Crystal record: BiNbTe5 (Pm)

This crystal was derived from TaNbS5 (Pm; itself made from Ta2O5 by substitution) by replacing S by Te, then replacing Ta by Bi.

We optimised the atoms and lattice with plane-wave PBE in VASP, keeping the symmetry. We then ran r2SCAN (VASP) on the result. For comparison we relaxed it with the machine-learned potential PET-OMat-S.

Computing times, on virtual CPUs of a shared server
Method | k-points | One run
PBE (VASP) | 7×6×4 | 2.8 min on 8 CPUs
r2SCAN (VASP) | 7×6×4 | 4.9 min on 12 CPUs
PET-OMat-S | n/a | under 1 s on 1 CPU
One run is the wall time to compute the 7-atom cell from scratch, at fixed geometry with those k-points, plus any analysis of its bands, orbitals and charges, which differs between methods.

An atom moved by 1.4 Å as the cell relaxed, so its bonds may not be those that it was built with. The cell's proportions changed by 42% as it relaxed. A machine-learned potential finds that this structure, once disturbed, distorts and gains at least 97 meV per atom. Spin-orbit coupling is left out of the properties listed below, though the crystal holds Bi and Te.

Property | PBE | PET-OMat-S | r2SCAN
Band gap (eV) | 0.55 | n/a | 0.69
Formation energy (eV/atom) | 0.040 | 0.035 | n/a
Volume per atom (Å³) | 53.58 | 52.51 | n/a

In PBE the gap is nearly direct; the valence edge is mainly Te p; the conduction edge is mainly Nb d.

At 0 K, PET-OMat-S finds it unstable, with imaginary vibration at the zone centre (down to 84i cm⁻¹). In PBE it is unstable against its elements.

Monoclinic, Pm (No. 6), with a = 7.442 Å, b = 5.962 Å, c = 8.552 Å, β = 98.7°
Te 1b (0.000, 1/2, 0.171), 1b (0.163, 1/2, 0.901), 1a (0.299, 0, 0.123), 1a (0.710, 0, 0.909), 1a (0.816, 0, 0.430)
Nb 1a (0.955, 0, 0.172)
Bi 1a (0.058, 0, 0.794)